Relaxed structures: NbW2Mo

In NbW2Mo, one W atom in 16 (next to 4 Mo and 4 W) was replaced by Ti, Ta or Re. All runs used one cell of 32 atoms, in which the atoms and the lattice relaxed.

NbW2Mo (F-43m), relaxed in HSE06:
{"group": "F-43m", "cell": {"a": 6.364}, "sites": [["Mo", "4c", 0.25, 0.25, 0.25], ["Nb", "4a", 0, 0, 0], ["W", "4b", 0, 0, 0.5], ["W", "4d", 0.25, 0.25, 0.75]]}

Ti substituting for W (next to 4 Mo and 4 W) in NbW2Mo (F-43m), 1 in 16, relaxed in r2SCAN:
{"group": "F-43m", "cell": {"a": 12.768}, "sites": [["Mo", "16e", 0.1243, 0.1243, 0.8757], ["Mo", "16e", 0.1254, 0.1254, 0.3746], ["Nb", "4a", 0, 0, 0], ["Nb", "4b", 0, 0, 0.5], ["Nb", "24g", 0.0009, 0.25, 0.75], ["Ti", "4d", 0.25, 0.25, 0.75], ["W", "4c", 0.25, 0.25, 0.25], ["W", "16e", 0.1239, 0.1239, 0.6239], ["W", "16e", 0.1253, 0.1253, 0.1253], ["W", "24f", 0, 0, 0.2501]]}

Ti substituting for W (next to 4 Mo and 4 W) in NbW2Mo (F-43m), 1 in 16, relaxed in PBEsol:
{"group": "F-43m", "cell": {"a": 12.686}, "sites": [["Mo", "16e", 0.1245, 0.1245, 0.8755], ["Mo", "16e", 0.1254, 0.1254, 0.3746], ["Nb", "4a", 0, 0, 0], ["Nb", "4b", 0, 0, 0.5], ["Nb", "24g", 0.0009, 0.25, 0.75], ["Ti", "4d", 0.25, 0.25, 0.75], ["W", "4c", 0.25, 0.25, 0.25], ["W", "16e", 0.1242, 0.1242, 0.6242], ["W", "16e", 0.1253, 0.1253, 0.1253], ["W", "24f", 0, 0, 0.2501]]}

Ti substituting for W (next to 4 Mo and 4 W) in NbW2Mo (F-43m), 1 in 16, relaxed in r2SCAN+SOC:
{"group": "F-43m", "cell": {"a": 12.768}, "sites": [["Mo", "16e", 0.1243, 0.1243, 0.8757], ["Mo", "16e", 0.1254, 0.1254, 0.3746], ["Nb", "4a", 0, 0, 0], ["Nb", "4b", 0, 0, 0.5], ["Nb", "24g", 0.0009, 0.25, 0.75], ["Ti", "4d", 0.25, 0.25, 0.75], ["W", "4c", 0.25, 0.25, 0.25], ["W", "16e", 0.124, 0.124, 0.624], ["W", "16e", 0.1253, 0.1253, 0.1253], ["W", "24f", 0, 0, 0.2501]]}

Ti substituting for W (next to 4 Mo and 4 W) in NbW2Mo (F-43m), 1 in 16, relaxed in HSE06:
{"group": "F-43m", "cell": {"a": 12.727}, "sites": [["Mo", "16e", 0.1242, 0.1242, 0.8758], ["Mo", "16e", 0.1254, 0.1254, 0.3746], ["Nb", "4a", 0, 0, 0], ["Nb", "4b", 0, 0, 0.5], ["Nb", "24g", 0.001, 0.25, 0.75], ["Ti", "4d", 0.25, 0.25, 0.75], ["W", "4c", 0.25, 0.25, 0.25], ["W", "16e", 0.1239, 0.1239, 0.6239], ["W", "16e", 0.1253, 0.1253, 0.1253], ["W", "24f", 0, 0, 0.2501]]}

Ta substituting for W (next to 4 Mo and 4 W) in NbW2Mo (F-43m), 1 in 16, relaxed in r2SCAN:
{"group": "F-43m", "cell": {"a": 12.785}, "sites": [["Mo", "16e", 0.1241, 0.1241, 0.8759], ["Mo", "16e", 0.1253, 0.1253, 0.3747], ["Nb", "4a", 0, 0, 0], ["Nb", "4b", 0, 0, 0.5], ["Nb", "24g", 0, 0.25, 0.75], ["Ta", "4d", 0.25, 0.25, 0.75], ["W", "4c", 0.25, 0.25, 0.25], ["W", "16e", 0.1239, 0.1239, 0.6239], ["W", "16e", 0.1252, 0.1252, 0.1252], ["W", "24f", 0, 0, 0.25]]}

Ta substituting for W (next to 4 Mo and 4 W) in NbW2Mo (F-43m), 1 in 16, relaxed in PBEsol:
{"group": "F-43m", "cell": {"a": 12.704}, "sites": [["Mo", "16e", 0.1242, 0.1242, 0.8758], ["Mo", "16e", 0.1253, 0.1253, 0.3747], ["Nb", "4a", 0, 0, 0], ["Nb", "4b", 0, 0, 0.5], ["Nb", "24g", 0.0001, 0.25, 0.25], ["Ta", "4d", 0.25, 0.25, 0.75], ["W", "4c", 0.25, 0.25, 0.25], ["W", "16e", 0.124, 0.124, 0.624], ["W", "16e", 0.1252, 0.1252, 0.1252], ["W", "24f", 0, 0, 0.25]]}

Ta substituting for W (next to 4 Mo and 4 W) in NbW2Mo (F-43m), 1 in 16, relaxed in r2SCAN+SOC:
{"group": "F-43m", "cell": {"a": 12.785}, "sites": [["Mo", "16e", 0.1242, 0.1242, 0.8758], ["Mo", "16e", 0.1253, 0.1253, 0.3747], ["Nb", "4a", 0, 0, 0], ["Nb", "4b", 0, 0, 0.5], ["Nb", "24g", 0, 0.25, 0.75], ["Ta", "4d", 0.25, 0.25, 0.75], ["W", "4c", 0.25, 0.25, 0.25], ["W", "16e", 0.1239, 0.1239, 0.6239], ["W", "16e", 0.1252, 0.1252, 0.1252], ["W", "24f", 0, 0, 0.25]]}

Ta substituting for W (next to 4 Mo and 4 W) in NbW2Mo (F-43m), 1 in 16, relaxed in HSE06:
{"group": "F-43m", "cell": {"a": 12.747}, "sites": [["Mo", "16e", 0.1241, 0.1241, 0.8759], ["Mo", "16e", 0.1253, 0.1253, 0.3747], ["Nb", "4a", 0, 0, 0], ["Nb", "4b", 0, 0, 0.5], ["Nb", "24g", 0.0001, 0.25, 0.75], ["Ta", "4d", 0.25, 0.25, 0.75], ["W", "4c", 0.25, 0.25, 0.25], ["W", "16e", 0.1238, 0.1238, 0.6238], ["W", "16e", 0.1252, 0.1252, 0.1252], ["W", "24f", 0, 0, 0.25]]}

Re substituting for W (next to 4 Mo and 4 W) in NbW2Mo (F-43m), 1 in 16, relaxed in r2SCAN:
{"group": "F-43m", "cell": {"a": 12.756}, "sites": [["Mo", "16e", 0.1247, 0.1247, 0.3753], ["Mo", "16e", 0.1253, 0.1253, 0.8747], ["Nb", "4a", 0, 0, 0], ["Nb", "4b", 0, 0, 0.5], ["Nb", "24g", 0.0001, 0.25, 0.75], ["Re", "4d", 0.25, 0.25, 0.75], ["W", "4c", 0.25, 0.25, 0.25], ["W", "16e", 0.1249, 0.1249, 0.1249], ["W", "16e", 0.1257, 0.1257, 0.6257], ["W", "24f", 0, 0, 0.25]]}

Re substituting for W (next to 4 Mo and 4 W) in NbW2Mo (F-43m), 1 in 16, relaxed in PBEsol:
{"group": "F-43m", "cell": {"a": 12.679}, "sites": [["Mo", "16e", 0.1247, 0.1247, 0.3753], ["Mo", "16e", 0.1252, 0.1252, 0.8748], ["Nb", "4a", 0, 0, 0], ["Nb", "4b", 0, 0, 0.5], ["Nb", "24g", 0.0002, 0.25, 0.75], ["Re", "4d", 0.25, 0.25, 0.75], ["W", "4c", 0.25, 0.25, 0.25], ["W", "16e", 0.1249, 0.1249, 0.1249], ["W", "16e", 0.1256, 0.1256, 0.6256], ["W", "24f", 0, 0, 0.25]]}

Re substituting for W (next to 4 Mo and 4 W) in NbW2Mo (F-43m), 1 in 16, relaxed in r2SCAN+SOC:
{"group": "F-43m", "cell": {"a": 12.758}, "sites": [["Mo", "16e", 0.1248, 0.1248, 0.3752], ["Mo", "16e", 0.1252, 0.1252, 0.8748], ["Nb", "4a", 0, 0, 0], ["Nb", "4b", 0, 0, 0.5], ["Nb", "24g", 0.0001, 0.25, 0.75], ["Re", "4d", 0.25, 0.25, 0.75], ["W", "4c", 0.25, 0.25, 0.25], ["W", "16e", 0.1249, 0.1249, 0.1249], ["W", "16e", 0.1257, 0.1257, 0.6257], ["W", "24f", 0, 0, 0.25]]}

Re substituting for W (next to 4 Mo and 4 W) in NbW2Mo (F-43m), 1 in 16, relaxed in HSE06:
{"group": "F-43m", "cell": {"a": 12.714}, "sites": [["Mo", "16e", 0.1247, 0.1247, 0.3753], ["Mo", "16e", 0.1253, 0.1253, 0.8747], ["Nb", "4a", 0, 0, 0], ["Nb", "4b", 0, 0, 0.5], ["Nb", "24g", 0, 0.25, 0.75], ["Re", "4d", 0.25, 0.25, 0.75], ["W", "4c", 0.25, 0.25, 0.25], ["W", "16e", 0.1249, 0.1249, 0.1249], ["W", "16e", 0.1258, 0.1258, 0.6258], ["W", "24f", 0, 0, 0.25]]}
